Relaxed structures: Zn3In

In Zn3In, every In atom was replaced by Ga, Cd or Sn. Each began in the structure of Zn3In, and the atoms and the lattice relaxed within its symmetry.

Zn3In (R-3m), relaxed in r2SCAN (our DFT code):
{"group": "R-3m", "cell": {"a": 3.103, "c": 25.393}, "sites": [["In", "3b", 0, 0, 0.5], ["Zn", "3a", 0, 0, 0], ["Zn", "6c", 0, 0, 0.2577]]}

Zn3In (R-3m), relaxed in PBEsol (our DFT code):
{"group": "R-3m", "cell": {"a": 3.08, "c": 25.281}, "sites": [["In", "3b", 0, 0, 0.5], ["Zn", "3a", 0, 0, 0], ["Zn", "6c", 0, 0, 0.2577]]}

Zn3In (R-3m), relaxed in GAM (VASP) (doubtful: it relaxed to a cell whose proportions differ from the given one's by over 8%):
{"group": "R-3m", "cell": {"a": 3.051, "c": 28.128}, "sites": [["In", "3b", 0, 0, 0.5], ["Zn", "3a", 0, 0, 0], ["Zn", "6c", 0, 0, 0.2554]]}

Zn3Ga (R-3m), relaxed in r2SCAN (our DFT code):
{"group": "R-3m", "cell": {"a": 2.897, "c": 25.088}, "sites": [["Ga", "3b", 0, 0, 0.5], ["Zn", "3a", 0, 0, 0], ["Zn", "6c", 0, 0, 0.2517]]}

Zn3Ga (R-3m), relaxed in PBEsol (our DFT code):
{"group": "R-3m", "cell": {"a": 2.878, "c": 25.105}, "sites": [["Ga", "3b", 0, 0, 0.5], ["Zn", "3a", 0, 0, 0], ["Zn", "6c", 0, 0, 0.2518]]}

Zn3Ga (R-3m), relaxed in GAM (VASP) (doubtful: it relaxed to a cell whose proportions differ from the given one's by over 8%):
{"group": "R-3m", "cell": {"a": 2.86, "c": 27.38}, "sites": [["Ga", "3b", 0, 0, 0.5], ["Zn", "3a", 0, 0, 0], ["Zn", "6c", 0, 0, 0.2508]]}

Zn3Cd (R-3m), relaxed in r2SCAN (our DFT code):
{"group": "R-3m", "cell": {"a": 2.953, "c": 26.188}, "sites": [["Cd", "3b", 0, 0, 0.5], ["Zn", "3a", 0, 0, 0], ["Zn", "6c", 0, 0, 0.256]]}

Zn3Cd (R-3m), relaxed in PBEsol (our DFT code):
{"group": "R-3m", "cell": {"a": 2.936, "c": 25.987}, "sites": [["Cd", "3b", 0, 0, 0.5], ["Zn", "3a", 0, 0, 0], ["Zn", "6c", 0, 0, 0.2558]]}

Zn3Cd (R-3m), relaxed in GAM (VASP) (doubtful: it relaxed to a cell whose proportions differ from the given one's by over 8%):
{"group": "R-3m", "cell": {"a": 2.952, "c": 28.606}, "sites": [["Cd", "3b", 0, 0, 0.5], ["Zn", "3a", 0, 0, 0], ["Zn", "6c", 0, 0, 0.2545]]}

Zn3Sn (R-3m), unstable to distortion according to a learned potential, relaxed in PBEsol (our DFT code):
{"group": "R-3m", "cell": {"a": 3.18, "c": 24.67}, "sites": [["Sn", "3b", 0, 0, 0.5], ["Zn", "3a", 0, 0, 0], ["Zn", "6c", 0, 0, 0.2588]]}

Zn3Sn (R-3m), unstable to distortion according to a learned potential, relaxed in GAM (VASP) (doubtful: it relaxed to a cell whose proportions differ from the given one's by over 8%):
{"group": "R-3m", "cell": {"a": 3.096, "c": 27.856}, "sites": [["Sn", "3b", 0, 0, 0.5], ["Zn", "3a", 0, 0, 0], ["Zn", "6c", 0, 0, 0.2552]]}

Zn3Cd (R-3m), held on the lattice of Zn3In, relaxed in r2SCAN (our DFT code):
{"group": "R-3m", "cell": {"a": 3.103, "c": 25.396}, "sites": [["Cd", "3b", 0, 0, 0.5], ["Zn", "3a", 0, 0, 0], ["Zn", "6c", 0, 0, 0.2564]]}

Zn3Cd (R-3m), held on the lattice of Zn3In, relaxed in PBEsol (our DFT code):
{"group": "R-3m", "cell": {"a": 3.08, "c": 25.281}, "sites": [["Cd", "3b", 0, 0, 0.5], ["Zn", "3a", 0, 0, 0], ["Zn", "6c", 0, 0, 0.2561]]}

Zn3Cd (R-3m), held on the lattice of Zn3In, relaxed in GAM (VASP) (doubtful: it relaxed to a cell whose proportions differ from the given one's by over 8%):
{"group": "R-3m", "cell": {"a": 3.05, "c": 28.126}, "sites": [["Cd", "3b", 0, 0, 0.5], ["Zn", "3a", 0, 0, 0], ["Zn", "6c", 0, 0, 0.2544]]}
